Hf3Zr3FeSb2 (P-62m)

Hf3Zr3FeSb2 was derived from Hf3Zr3NiSb2 (P-62m) by replacing Ni by Fe.

We optimised the atoms and lattice with plane-wave r2SCAN in our DFT code, keeping the symmetry. We then ran the hybrid HSE06 (our DFT code) and the hybrid HSE03+SOC (our DFT code) on the result. For comparison we relaxed it with PBEsol (our DFT code).

Computing times, on virtual CPUs of a shared AMD EPYC server
Method | k-points | One run
r2SCAN (our DFT code) | 5×5×9 | 79 s on 1 CPU
r2SCAN (VASP) | 5×5×9 | not given
PBEsol (our DFT code) | 5×5×9 | 52 s on 1 CPU
mBEEF (VASP) | 5×5×9 | not given
r2SCAN+rVV10 (our DFT code) | 5×5×9 | 48 s on 1 CPU
HSE06 (our DFT code) | 5×5×9 | 1.7 min on 8 CPUs
HSE03+SOC (our DFT code) | 5×5×9 | 6.8 min on 16 CPUs
PBEsol+DMFT (w2dynamics) | 10×6×6 | not given
One run is the wall time to compute the 9-atom cell from scratch, at fixed geometry with those k-points, plus any analysis of its bands, orbitals and charges, which differs between methods. DMFT's k-points and times are for primitive cells, which can have fewer atoms, and one run covers its bands and all the iterations of its loop.

The properties listed below are for a state with no moment on Fe. HSE06 tends to make a metal's bands too wide and its moments too large, so a GGA is often nearer to measurement. HSE03+SOC tends to make a metal's bands too wide and its moments too large, so a GGA is often nearer to measurement. HSE03 is the screened hybrid HSE with about the range that was first printed for it, which is shorter than HSE06's. The density of states is a broadened average over interpolated bands, and can be 20% or more from the value at the Fermi level itself.

The crystal is hexagonal (P-62m). Its primitive cell in extended XYZ format, in Å:
9
Lattice="7.7539 0 0 -3.8769 6.7151 0 0 0 3.61" pbc="T T T"
Fe 0 0 1.805
Zr 4.664 0 1.805
Zr 1.545 2.676 1.805
Zr -2.332 4.039 1.805
Sb 0 4.477 0
Sb 3.877 2.238 0
Hf 1.831 0 0
Hf 2.961 5.129 0
Hf -0.916 1.586 0

At 0 K, the machine-learned potential PET-OMat-S finds no imaginary vibration in a supercell of 18 atoms.

Property | r2SCAN | HSE06 | PBEsol | HSE03+SOC
Formation energy (eV/atom) | −0.519 | n/a | −0.571 | n/a
Volume per atom (Å³) | 20.89 | n/a | 20.29 | n/a
Density of states at E_F (states/eV per atom) | 0.94 | 0.55 | 1.00 | 0.68

It has no band gap in r2SCAN, and the states at the Fermi level are mainly Zr d, Hf d and Fe d. It has none in HSE06 or HSE03+SOC either. Dynamical mean-field theory (PBEsol+DMFT in w2dynamics; U = 6.6 eV and J = 0.82 eV on Fe d; a static U of 2 eV on Sb p) describes the paramagnet at 600 K. Such results depend on U and J, and some true Mott insulators stay metals. The paramagnet is a Fermi liquid. It has a mass enhancement of 1.1 and no large unscreened d moment.